KLaV2O7 (P4/mmm)

The starting structure is that of CsLaNb2O7 (P4/mmm), with Nb replaced by V, and Cs replaced by K.

Method
VASP relaxed the atoms and the lattice in PBE+U, with PBE PAW potentials (O, K_sv, V_pv, La), a 520 eV cutoff, Gaussian smearing of 0.05 eV, U = 3.25 eV on V d and 6×6×2 k-points along the computed cell's own vectors. r2SCAN was run once at that geometry, with no U, from the same starting spins. The spins are collinear and spin–orbit coupling is left out, so no moment has an orbital part. An atom's moment is the part within a sphere round it, so the atoms' moments needn't add up to the cell's.

Computing times, on virtual CPUs of a shared Intel Xeon server
Method | k-points | Work | Runs | Total CPU time
PBE+U (VASP) | 6×6×2 | 1 cell of 11 atoms, relaxed | 6 | 1.8 h
r2SCAN (VASP) | 6×6×2 | 1 cell of 11 atoms, fixed geometry | 1 | 17 min
A total includes any relaxation, mostly from another method's geometry, and further runs for band edges, spin states, other properties or references, whose cells and meshes can differ.

The PBE+U formation energy is against the pure elements, each relaxed by the same method but with no U on V. It includes the fitted corrections of Wang et al. (2021) that the Materials Project uses: −0.687 eV for each O and −1.700 eV for each V. In a test on known compounds, such values lay typically 0.05 eV per atom from measured enthalpies, and over 0.18 in one case of ten. It doesn't show whether the crystal is stable against other compounds.

Structure
The crystal is tetragonal (P4/mmm). Its 11-atom cell in JSON:
{"lattice_angstrom": [[3.731, 0.0, 0.0], [0.0, 3.731, 0.0], [0.0, 0.0, 10.7461]], "species": ["O", "O", "O", "O", "O", "O", "O", "K", "V", "V", "La"], "fractional": [[0.5, 0.5, 0.6335], [0.0, 0.5, 0.177], [0.5, 0.0, 0.177], [0.0, 0.5, 0.823], [0.5, 0.0, 0.823], [0.5, 0.5, 0.3665], [0.5, 0.5, 0.0], [0.0, 0.0, 0.5], [0.5, 0.5, 0.2108], [0.5, 0.5, 0.7892], [0.0, 0.0, 0.0]]}

Spin moments in μB, in the same order of atoms:
PBE+U: 0.00 0.00 0.00 0.00 0.00 0.00 0.00 0.00 0.00 0.00 0.00
r2SCAN: 0.00 0.00 0.00 0.00 0.00 0.00 0.00 0.00 0.00 0.00 0.00

Results
Property | Method and value
Net spin moment of the 11-atom cell | PBE+U gives 0.00 μB, r2SCAN gives 0.00 μB
Formation energy | PBE+U gives −2.757 eV/atom
Volume | PBE+U gives 13.60 Å³ per atom

In PBE+U the state given has no atom with a moment of 0.1 μB or more, and a gap at the computed k-points. Its spins started with sizes of 3 μB on V. The crystal was first relaxed from a start with parallel spins, and two other patterns of signs were then tried at that geometry. Both ended with much the same moments as the first. An order that wasn't tried may lie lower. The relaxation kept the symmetry of the atoms and their starting spins. Any distortions of under 0.02 Å were then averaged out.